Relaxed structures: PbZrO3

In PbZrO3, every Pb atom was replaced by Ca, Sr or Ba. Each began in the structure of PbZrO3, and the atoms and the lattice relaxed within its symmetry.

PbZrO3 (Pm-3m), unstable to distortion according to a learned potential, relaxed in WC (GPAW):
{"group": "Pm-3m", "cell": {"a": 4.133}, "sites": [["O", "3c", 0, 0.5, 0.5], ["Pb", "1a", 0, 0, 0], ["Zr", "1b", 0.5, 0.5, 0.5]]}

CaZrO3 (Pm-3m), unstable to distortion according to a learned potential, relaxed in PBEsol (VASP):
{"group": "Pm-3m", "cell": {"a": 4.101}, "sites": [["Ca", "1a", 0, 0, 0], ["O", "3c", 0, 0.5, 0.5], ["Zr", "1b", 0.5, 0.5, 0.5]]}

SrZrO3 (Pm-3m), unstable to distortion according to a learned potential, relaxed in WC (GPAW):
{"group": "Pm-3m", "cell": {"a": 4.124}, "sites": [["O", "3c", 0, 0.5, 0.5], ["Sr", "1a", 0, 0, 0], ["Zr", "1b", 0.5, 0.5, 0.5]]}

BaZrO3 (Pm-3m), relaxed in WC (GPAW):
{"group": "Pm-3m", "cell": {"a": 4.179}, "sites": [["Ba", "1a", 0, 0, 0], ["O", "3c", 0, 0.5, 0.5], ["Zr", "1b", 0.5, 0.5, 0.5]]}

BaZrO3 (Pm-3m), held on the lattice of PbZrO3, relaxed in PBEsol (VASP):
{"group": "Pm-3m", "cell": {"a": 4.143}, "sites": [["Ba", "1a", 0, 0, 0], ["O", "3c", 0, 0.5, 0.5], ["Zr", "1b", 0.5, 0.5, 0.5]]}

BaZrO3 (Pm-3m), held on the lattice of PbZrO3, relaxed in WC (GPAW):
{"group": "Pm-3m", "cell": {"a": 4.133}, "sites": [["Ba", "1a", 0, 0, 0], ["O", "3c", 0, 0.5, 0.5], ["Zr", "1b", 0.5, 0.5, 0.5]]}
